Relaxed structures: Cd2Si2PSbAs2

A uniaxial stress strained Cd2Si2PSbAs2 along [010]. Positive strain is tensile. Indices refer to the conventional cell of the ordered crystal (C2). The atoms and the rest of the lattice relaxed, so that the only stress is the imposed one.

Cd2Si2PSbAs2 (C2), relaxed in LDA (GPAW):
{"group": "C2", "cell": {"a": 12.339, "b": 5.849, "c": 5.868, "beta": 116.83}, "sites": [["As", "4c", 0.2498, 0.764, 0.283], ["Cd", "4c", 0.1267, 0.9866, 0.8571], ["P", "2b", 0, 0.7231, 0.5], ["Sb", "2a", 0, 0.2886, 0], ["Si", "4c", 0.1271, 0.524, 0.3935]]}

Cd2Si2PSbAs2 (C2), relaxed in r2SCAN+D4+SOC (our DFT code):
{"group": "C2", "cell": {"a": 12.365, "b": 5.939, "c": 5.97, "beta": 117.17}, "sites": [["As", "4c", 0.2497, 0.7646, 0.289], ["Cd", "4c", 0.1271, 0.9862, 0.8573], ["P", "2b", 0, 0.718, 0.5], ["Sb", "2a", 0, 0.2931, 0], ["Si", "4c", 0.1274, 0.524, 0.3938]]}

Cd2Si2PSbAs2 (C2), relaxed in mBEEF (VASP):
{"group": "C2", "cell": {"a": 12.426, "b": 5.946, "c": 5.978, "beta": 117.08}, "sites": [["As", "4c", 0.2491, 0.7645, 0.2893], ["Cd", "4c", 0.126, 0.9889, 0.8557], ["P", "2b", 0, 0.7147, 0.5], ["Sb", "2a", 0, 0.2927, 0], ["Si", "4c", 0.1274, 0.5232, 0.394]]}

Cd2Si2PSbAs2 (C2), relaxed in r2SCAN0 (our DFT code):
{"group": "C2", "cell": {"a": 12.359, "b": 5.932, "c": 5.964, "beta": 117.17}, "sites": [["As", "4c", 0.2498, 0.7641, 0.2903], ["Cd", "4c", 0.1271, 0.9868, 0.8584], ["P", "2b", 0, 0.7173, 0.5], ["Sb", "2a", 0, 0.2948, 0], ["Si", "4c", 0.1274, 0.5235, 0.3937]]}

Cd2Si2PSbAs2 (C2), -1% uniaxial strain along [010], relaxed in HSE06 (our DFT code):
{"group": "C2", "cell": {"a": 12.467, "b": 5.902, "c": 6.005, "beta": 117.04}, "sites": [["As", "4c", 0.2495, 0.7647, 0.2899], ["Cd", "4c", 0.1275, 0.9863, 0.8577], ["P", "2b", 0, 0.7179, 0.5], ["Sb", "2a", 0, 0.2938, 0], ["Si", "4c", 0.127, 0.5236, 0.3933]]}

Cd2Si2PSbAs2 (C2), -1% uniaxial strain along [010], relaxed in PBEsol (our DFT code):
{"group": "C2", "cell": {"a": 12.446, "b": 5.86, "c": 5.958, "beta": 116.9}, "sites": [["As", "4c", 0.2494, 0.7653, 0.2858], ["Cd", "4c", 0.1275, 0.9858, 0.8562], ["P", "2b", 0, 0.7209, 0.5], ["Sb", "2a", 0, 0.2896, 0], ["Si", "4c", 0.1269, 0.5241, 0.3932]]}

Cd2Si2PSbAs2 (C2), -1% uniaxial strain along [010], relaxed in r2SCAN (our DFT code):
{"group": "C2", "cell": {"a": 12.466, "b": 5.903, "c": 6.007, "beta": 117.08}, "sites": [["As", "4c", 0.2495, 0.7649, 0.2894], ["Cd", "4c", 0.1276, 0.9862, 0.8573], ["P", "2b", 0, 0.7181, 0.5], ["Sb", "2a", 0, 0.2926, 0], ["Si", "4c", 0.1271, 0.5239, 0.3934]]}

Cd2Si2PSbAs2 (C2), -1% uniaxial strain along [010], relaxed in LDA (GPAW):
{"group": "C2", "cell": {"a": 12.388, "b": 5.791, "c": 5.884, "beta": 116.77}, "sites": [["As", "4c", 0.2496, 0.7643, 0.2832], ["Cd", "4c", 0.1273, 0.9865, 0.8573], ["P", "2b", 0, 0.7237, 0.5], ["Sb", "2a", 0, 0.2877, 0], ["Si", "4c", 0.1268, 0.5239, 0.3931]]}

Cd2Si2PSbAs2 (C2), -1% uniaxial strain along [010], relaxed in r2SCAN+D4+SOC (our DFT code):
{"group": "C2", "cell": {"a": 12.416, "b": 5.879, "c": 5.984, "beta": 117.08}, "sites": [["As", "4c", 0.2495, 0.7649, 0.2891], ["Cd", "4c", 0.1277, 0.9861, 0.8576], ["P", "2b", 0, 0.7187, 0.5], ["Sb", "2a", 0, 0.2922, 0], ["Si", "4c", 0.1271, 0.5239, 0.3934]]}

Cd2Si2PSbAs2 (C2), -1% uniaxial strain along [010], relaxed in mBEEF (VASP):
{"group": "C2", "cell": {"a": 12.472, "b": 5.887, "c": 5.991, "beta": 117.01}, "sites": [["As", "4c", 0.249, 0.7645, 0.2895], ["Cd", "4c", 0.1265, 0.9889, 0.8566], ["P", "2b", 0, 0.7157, 0.5], ["Sb", "2a", 0, 0.292, 0], ["Si", "4c", 0.1271, 0.5232, 0.394]]}

Cd2Si2PSbAs2 (C2), -1% uniaxial strain along [010], relaxed in r2SCAN0 (our DFT code):
{"group": "C2", "cell": {"a": 12.409, "b": 5.873, "c": 5.978, "beta": 117.09}, "sites": [["As", "4c", 0.2496, 0.7644, 0.2905], ["Cd", "4c", 0.1276, 0.9866, 0.8586], ["P", "2b", 0, 0.7179, 0.5], ["Sb", "2a", 0, 0.2939, 0], ["Si", "4c", 0.1271, 0.5234, 0.3934]]}

Cd2Si2PSbAs2 (C2), +1% uniaxial strain along [010], relaxed in HSE06 (our DFT code):
{"group": "C2", "cell": {"a": 12.368, "b": 6.021, "c": 5.979, "beta": 117.19}, "sites": [["As", "4c", 0.2499, 0.764, 0.2897], ["Cd", "4c", 0.1263, 0.9865, 0.8573], ["P", "2b", 0, 0.7166, 0.5], ["Sb", "2a", 0, 0.2957, 0], ["Si", "4c", 0.1276, 0.5237, 0.3939]]}

Cd2Si2PSbAs2 (C2), +1% uniaxial strain along [010], relaxed in PBEsol (our DFT code):
{"group": "C2", "cell": {"a": 12.345, "b": 5.978, "c": 5.93, "beta": 117.04}, "sites": [["As", "4c", 0.2499, 0.7644, 0.2855], ["Cd", "4c", 0.1263, 0.9859, 0.8559], ["P", "2b", 0, 0.7198, 0.5], ["Sb", "2a", 0, 0.2917, 0], ["Si", "4c", 0.1276, 0.5243, 0.394]]}

Cd2Si2PSbAs2 (C2), +1% uniaxial strain along [010], relaxed in r2SCAN (our DFT code):
{"group": "C2", "cell": {"a": 12.364, "b": 6.022, "c": 5.982, "beta": 117.25}, "sites": [["As", "4c", 0.2498, 0.7643, 0.2892], ["Cd", "4c", 0.1265, 0.9865, 0.8568], ["P", "2b", 0, 0.7168, 0.5], ["Sb", "2a", 0, 0.2944, 0], ["Si", "4c", 0.1277, 0.524, 0.3941]]}

Cd2Si2PSbAs2 (C2), +1% uniaxial strain along [010], relaxed in LDA (GPAW):
{"group": "C2", "cell": {"a": 12.289, "b": 5.908, "c": 5.853, "beta": 116.89}, "sites": [["As", "4c", 0.2499, 0.7637, 0.2828], ["Cd", "4c", 0.1261, 0.9868, 0.8566], ["P", "2b", 0, 0.7224, 0.5], ["Sb", "2a", 0, 0.2894, 0], ["Si", "4c", 0.1274, 0.524, 0.3937]]}

Cd2Si2PSbAs2 (C2), +1% uniaxial strain along [010], relaxed in r2SCAN+D4+SOC (our DFT code):
{"group": "C2", "cell": {"a": 12.313, "b": 5.998, "c": 5.959, "beta": 117.26}, "sites": [["As", "4c", 0.2499, 0.7643, 0.2888], ["Cd", "4c", 0.1266, 0.9864, 0.857], ["P", "2b", 0, 0.7174, 0.5], ["Sb", "2a", 0, 0.294, 0], ["Si", "4c", 0.1277, 0.5241, 0.3941]]}

Cd2Si2PSbAs2 (C2), +1% uniaxial strain along [010], relaxed in mBEEF (VASP):
{"group": "C2", "cell": {"a": 12.377, "b": 6.005, "c": 5.966, "beta": 117.15}, "sites": [["As", "4c", 0.2493, 0.7643, 0.2891], ["Cd", "4c", 0.1253, 0.9889, 0.8554], ["P", "2b", 0, 0.714, 0.5], ["Sb", "2a", 0, 0.2938, 0], ["Si", "4c", 0.1277, 0.5234, 0.3944]]}

Cd2Si2PSbAs2 (C2), +1% uniaxial strain along [010], relaxed in r2SCAN0 (our DFT code):
{"group": "C2", "cell": {"a": 12.309, "b": 5.991, "c": 5.952, "beta": 117.25}, "sites": [["As", "4c", 0.2499, 0.7638, 0.2902], ["Cd", "4c", 0.1265, 0.9869, 0.8581], ["P", "2b", 0, 0.7166, 0.5], ["Sb", "2a", 0, 0.2957, 0], ["Si", "4c", 0.1277, 0.5236, 0.394]]}

Cd2Si2PSbAs2 (C2), +2% uniaxial strain along [010], relaxed in HSE06 (our DFT code):
{"group": "C2", "cell": {"a": 12.318, "b": 6.081, "c": 5.967, "beta": 117.27}, "sites": [["As", "4c", 0.2499, 0.2637, 0.7104], ["Cd", "4c", 0.1258, 0.9866, 0.8571], ["P", "2b", 0, 0.7159, 0.5], ["Sb", "2a", 0, 0.2966, 0], ["Si", "4c", 0.1278, 0.5238, 0.3943]]}

Cd2Si2PSbAs2 (C2), +2% uniaxial strain along [010], relaxed in PBEsol (our DFT code):
{"group": "C2", "cell": {"a": 12.294, "b": 6.037, "c": 5.917, "beta": 117.12}, "sites": [["As", "4c", 0.2499, 0.2641, 0.7146], ["Cd", "4c", 0.1258, 0.986, 0.8557], ["P", "2b", 0, 0.7192, 0.5], ["Sb", "2a", 0, 0.2927, 0], ["Si", "4c", 0.1279, 0.5244, 0.3944]]}

Cd2Si2PSbAs2 (C2), +2% uniaxial strain along [010], relaxed in r2SCAN (our DFT code):
{"group": "C2", "cell": {"a": 12.314, "b": 6.082, "c": 5.971, "beta": 117.34}, "sites": [["As", "4c", 0.25, 0.264, 0.7109], ["Cd", "4c", 0.1259, 0.9866, 0.8566], ["P", "2b", 0, 0.7162, 0.5], ["Sb", "2a", 0, 0.2954, 0], ["Si", "4c", 0.128, 0.5241, 0.3944]]}

Cd2Si2PSbAs2 (C2), +2% uniaxial strain along [010], relaxed in LDA (GPAW):
{"group": "C2", "cell": {"a": 12.241, "b": 5.966, "c": 5.839, "beta": 116.95}, "sites": [["As", "4c", 0.2498, 0.2634, 0.7174], ["Cd", "4c", 0.1256, 0.9868, 0.8564], ["P", "2b", 0, 0.7218, 0.5], ["Sb", "2a", 0, 0.2903, 0], ["Si", "4c", 0.1277, 0.5241, 0.3941]]}

Cd2Si2PSbAs2 (C2), +2% uniaxial strain along [010], relaxed in r2SCAN+D4+SOC (our DFT code):
{"group": "C2", "cell": {"a": 12.261, "b": 6.057, "c": 5.948, "beta": 117.35}, "sites": [["As", "4c", 0.25, 0.264, 0.7113], ["Cd", "4c", 0.126, 0.9865, 0.8567], ["P", "2b", 0, 0.7167, 0.5], ["Sb", "2a", 0, 0.295, 0], ["Si", "4c", 0.128, 0.5241, 0.3944]]}

Cd2Si2PSbAs2 (C2), +2% uniaxial strain along [010], relaxed in mBEEF (VASP):
{"group": "C2", "cell": {"a": 12.329, "b": 6.065, "c": 5.955, "beta": 117.23}, "sites": [["As", "4c", 0.2495, 0.7639, 0.2891], ["Cd", "4c", 0.1246, 0.9888, 0.8553], ["P", "2b", 0, 0.7134, 0.5], ["Sb", "2a", 0, 0.2949, 0], ["Si", "4c", 0.128, 0.5235, 0.3948]]}

Cd2Si2PSbAs2 (C2), +2% uniaxial strain along [010], relaxed in r2SCAN0 (our DFT code):
{"group": "C2", "cell": {"a": 12.259, "b": 6.051, "c": 5.941, "beta": 117.34}, "sites": [["As", "4c", 0.2499, 0.2635, 0.7099], ["Cd", "4c", 0.126, 0.987, 0.8578], ["P", "2b", 0, 0.716, 0.5], ["Sb", "2a", 0, 0.2966, 0], ["Si", "4c", 0.128, 0.5236, 0.3944]]}

Cd2Si2PSbAs2 (C2), +2% uniaxial strain along [010], other dimensions held, relaxed in HSE06 (our DFT code):
{"group": "C2", "cell": {"a": 12.417, "b": 6.081, "c": 5.991, "beta": 117.11}, "sites": [["As", "4c", 0.2499, 0.2638, 0.7101], ["Cd", "4c", 0.1259, 0.9866, 0.8571], ["P", "2b", 0, 0.7159, 0.5], ["Sb", "2a", 0, 0.2966, 0], ["Si", "4c", 0.1277, 0.5238, 0.3941]]}

Cd2Si2PSbAs2 (C2), +2% uniaxial strain along [010], other dimensions held, relaxed in PBEsol (our DFT code):
{"group": "C2", "cell": {"a": 12.396, "b": 6.037, "c": 5.943, "beta": 116.97}, "sites": [["As", "4c", 0.2499, 0.264, 0.7143], ["Cd", "4c", 0.1259, 0.986, 0.8559], ["P", "2b", 0, 0.7193, 0.5], ["Sb", "2a", 0, 0.2927, 0], ["Si", "4c", 0.1277, 0.5244, 0.3943]]}

Cd2Si2PSbAs2 (C2), +2% uniaxial strain along [010], other dimensions held, relaxed in r2SCAN (our DFT code):
{"group": "C2", "cell": {"a": 12.415, "b": 6.082, "c": 5.994, "beta": 117.16}, "sites": [["As", "4c", 0.25, 0.7639, 0.2893], ["Cd", "4c", 0.126, 0.9866, 0.8568], ["P", "2b", 0, 0.7163, 0.5], ["Sb", "2a", 0, 0.2954, 0], ["Si", "4c", 0.1278, 0.524, 0.3943]]}

Cd2Si2PSbAs2 (C2), +2% uniaxial strain along [010], other dimensions held, relaxed in LDA (GPAW):
{"group": "C2", "cell": {"a": 12.339, "b": 5.966, "c": 5.868, "beta": 116.83}, "sites": [["As", "4c", 0.2499, 0.2634, 0.7172], ["Cd", "4c", 0.1257, 0.9868, 0.8566], ["P", "2b", 0, 0.722, 0.5], ["Sb", "2a", 0, 0.2903, 0], ["Si", "4c", 0.1275, 0.5241, 0.394]]}

Cd2Si2PSbAs2 (C2), +2% uniaxial strain along [010], other dimensions held, relaxed in r2SCAN+D4+SOC (our DFT code):
{"group": "C2", "cell": {"a": 12.365, "b": 6.057, "c": 5.971, "beta": 117.17}, "sites": [["As", "4c", 0.25, 0.264, 0.7111], ["Cd", "4c", 0.1261, 0.9865, 0.8569], ["P", "2b", 0, 0.7168, 0.5], ["Sb", "2a", 0, 0.295, 0], ["Si", "4c", 0.1278, 0.5241, 0.3944]]}

Cd2Si2PSbAs2 (C2), +2% uniaxial strain along [010], other dimensions held, relaxed in mBEEF (VASP):
{"group": "C2", "cell": {"a": 12.426, "b": 6.065, "c": 5.978, "beta": 117.08}, "sites": [["As", "4c", 0.2494, 0.7639, 0.2894], ["Cd", "4c", 0.1247, 0.989, 0.8553], ["P", "2b", 0, 0.7133, 0.5], ["Sb", "2a", 0, 0.2949, 0], ["Si", "4c", 0.1279, 0.5234, 0.3946]]}

Cd2Si2PSbAs2 (C2), +2% uniaxial strain along [010], other dimensions held, relaxed in r2SCAN0 (our DFT code):
{"group": "C2", "cell": {"a": 12.359, "b": 6.051, "c": 5.964, "beta": 117.17}, "sites": [["As", "4c", 0.25, 0.2636, 0.7097], ["Cd", "4c", 0.126, 0.987, 0.8578], ["P", "2b", 0, 0.7159, 0.5], ["Sb", "2a", 0, 0.2966, 0], ["Si", "4c", 0.1279, 0.5235, 0.3942]]}
